Relaxed structures: NiAg2Al5

Films of NiAg2Al5 with (110) faces were cut to different thicknesses. Each has the bulk's composition, and bare surfaces. Indices refer to the conventional cell of the ordered crystal (Pmm2). The in-plane lattice was held at the bulk's, and all atoms relaxed.

The (110) surface of NiAg2Al5 (Pmm2), 4.7 Å film, relaxed in PBEsol (VASP):
16
Lattice="10.7525 0 0 0 4.825 0 0 0 15.3282" pbc="T T F"
Ag 1.409 0.564 6.434
Ag 6.772 0.604 6.371
Al 0.015 3.008 6.449
Al 2.811 2.955 6.403
Al 7.805 3.021 6.441
Al 4.211 0.56 6.493
Al 9.403 0.632 6.481
Ni 5.207 3.012 6.717
Ni 5.207 1.114 8.611
Al 9.403 3.494 8.847
Al 4.211 3.566 8.835
Al 0.015 1.118 8.879
Al 7.805 1.105 8.887
Al 2.811 1.171 8.925
Ag 1.409 3.562 8.894
Ag 6.772 3.522 8.957

The (110) surface of NiAg2Al5 (Pmm2), 7.0 Å film, relaxed in PBEsol (VASP):
24
Lattice="10.7525 0 0 0 4.825 0 0 0 17.6564" pbc="T T F"
Ag 1.415 0.556 6.391
Ag 6.765 0.581 6.4
Al 9.401 0.571 6.421
Al 0.028 2.973 6.42
Al 2.822 2.974 6.387
Al 7.775 2.972 6.357
Al 4.241 0.572 6.559
Ni 5.199 2.96 6.739
Al 2.749 1.142 8.828
Ni 5.197 1.142 8.828
Al 7.876 1.142 8.828
Al 10.728 1.142 8.828
Ag 1.41 3.555 8.828
Al 4.196 3.555 8.828
Ag 6.79 3.555 8.828
Al 9.414 3.555 8.828
Ni 5.199 4.149 10.918
Al 4.241 1.713 11.097
Al 9.401 1.714 11.235
Al 0.028 4.136 11.237
Ag 1.415 1.729 11.266
Ag 6.765 1.704 11.257
Al 2.822 4.136 11.269
Al 7.775 4.138 11.3

The (110) surface of NiAg2Al5 (Pmm2), 9.3 Å film, relaxed in PBEsol (VASP):
32
Lattice="10.7525 0 0 0 4.825 0 0 0 19.9846" pbc="T T F"
Ag 1.406 0.669 6.409
Ag 6.764 0.694 6.388
Al 9.399 0.698 6.385
Al 0.029 3.098 6.413
Al 2.829 3.073 6.429
Al 7.765 3.1 6.377
Al 4.25 0.674 6.562
Ni 5.206 3.095 6.748
Al 7.894 1.207 8.748
Al 2.764 1.206 8.813
Ni 5.193 1.225 8.832
Al 10.721 1.183 8.796
Ag 1.406 3.6 8.825
Al 9.396 3.579 8.786
Al 4.225 3.633 8.877
Ag 6.772 3.649 8.886
Al 4.225 1.635 11.107
Ag 6.772 1.619 11.098
Ag 1.406 1.668 11.16
Al 9.396 1.689 11.199
Ni 5.193 4.044 11.152
Al 2.764 4.062 11.172
Al 7.894 4.061 11.237
Al 10.721 4.085 11.189
Ni 5.206 2.173 13.237
Al 4.25 4.595 13.423
Al 0.029 2.171 13.571
Al 2.829 2.195 13.556
Al 7.765 2.168 13.608
Ag 1.406 4.599 13.576
Ag 6.764 4.574 13.597
Al 9.399 4.571 13.6

The (110) surface of NiAg2Al5 (Pmm2), 11.6 Å film, relaxed in PBEsol (VASP):
40
Lattice="10.7525 0 0 0 4.825 0 0 0 22.3128" pbc="T T F"
Al 9.398 0.661 6.288
Al 0.034 3.07 6.311
Al 7.751 3.078 6.316
Ag 1.418 0.659 6.375
Ag 6.761 0.68 6.368
Al 2.834 3.072 6.42
Al 4.247 0.671 6.584
Ni 5.203 3.077 6.753
Al 10.708 1.243 8.72
Al 7.895 1.262 8.739
Al 9.397 3.647 8.661
Al 2.76 1.227 8.839
Ag 1.391 3.641 8.807
Ni 5.199 1.254 8.854
Al 4.23 3.649 8.883
Ag 6.775 3.688 8.864
Ag 1.388 1.713 11.156
Al 4.242 1.713 11.156
Ag 6.766 1.713 11.156
Al 9.408 1.713 11.156
Al 2.767 4.126 11.156
Ni 5.192 4.126 11.156
Al 7.955 4.126 11.156
Al 10.702 4.126 11.156
Al 4.23 4.603 13.43
Ag 6.775 4.564 13.449
Al 2.76 2.199 13.474
Ni 5.199 2.173 13.459
Ag 1.391 4.611 13.505
Al 7.895 2.164 13.574
Al 10.708 2.183 13.593
Al 9.397 4.605 13.652
Ni 5.203 0.35 15.56
Al 4.247 2.756 15.729
Al 2.834 0.354 15.892
Ag 6.761 2.747 15.945
Ag 1.418 2.768 15.938
Al 7.751 0.349 15.997
Al 0.034 0.357 16.002
Al 9.398 2.766 16.025
